Ca4AsSe2Cl (I4/mmm)

The starting structure is a calculated one from the Alexandria database (agm004822767).

How was it computed?
Our DFT code relaxed the cell in HSE06, with our DFT code's soft PAW datasets, plane waves to 420 eV, Gaussian smearing of 0.02 eV. A copy was also relaxed with r2SCAN (our DFT code), the machine-learned potential PET-OMAD-S and r2SCAN+rVV10 (our DFT code).

Computing times, on virtual CPUs of a shared AMD EPYC server
Method | k-points | One run
HSE06 (our DFT code) | 6×6×6 | 52 s on 6 CPUs
r2SCAN (our DFT code) | 6×6×6 | 47 s on 1 CPU
r2SCAN+rVV10 (our DFT code) | 6×6×6 | 24 s on 1 CPU
MVS (VASP) | 6×6×6 | not given
PBE0 (our DFT code) | 3×3×3 | 45 s on 1 CPU
PET-OMAD-S | n/a | under 1 s on 1 CPU
One run is the wall time to compute the 8-atom cell from scratch, at fixed geometry with those k-points, plus any analysis of its bands, orbitals and charges, which differs between methods. Semilocal runs correct the energies, forces and stresses of PBE0 (our DFT code) for a coarse k-mesh, and a single run's time leaves them out.

Where are the atoms?
The crystal is tetragonal, I4/mmm (No. 139), with a = 5.900 Å, c = 12.069 Å. Its sites are Cl 2b (0, 0, 1/2); Ca 4c (0, 1/2, 0), 4e (0, 0, 0.2354); As 2a (0, 0, 0); Se 4d (0, 1/2, 1/4).

What does the calculation predict?
Property | HSE06 | r2SCAN | PET-OMAD-S | r2SCAN+rVV10
Band gap (eV) | 2.31 | 1.81 | n/a | 1.74
Formation energy (eV/atom) | −2.011 | −2.137 | −1.879 | −2.158
Volume per atom (Å³) | 26.26 | 26.05 | 25.19 | 25.66
Bulk modulus (GPa) | n/a | n/a | 44 | n/a
Shear modulus (GPa) | n/a | n/a | 29 | n/a
Debye temperature from elasticity (K) | n/a | n/a | 323 | n/a

In HSE06 the gap is nearly direct. PBE0 typically makes a semiconductor's gap 0.5 eV too wide. The hybrid PBE0 in our DFT code disagrees on the band gap, giving 2.99 eV.

What is known of its stability?
At 0 K, HSE06 finds no imaginary vibration at the zone centre.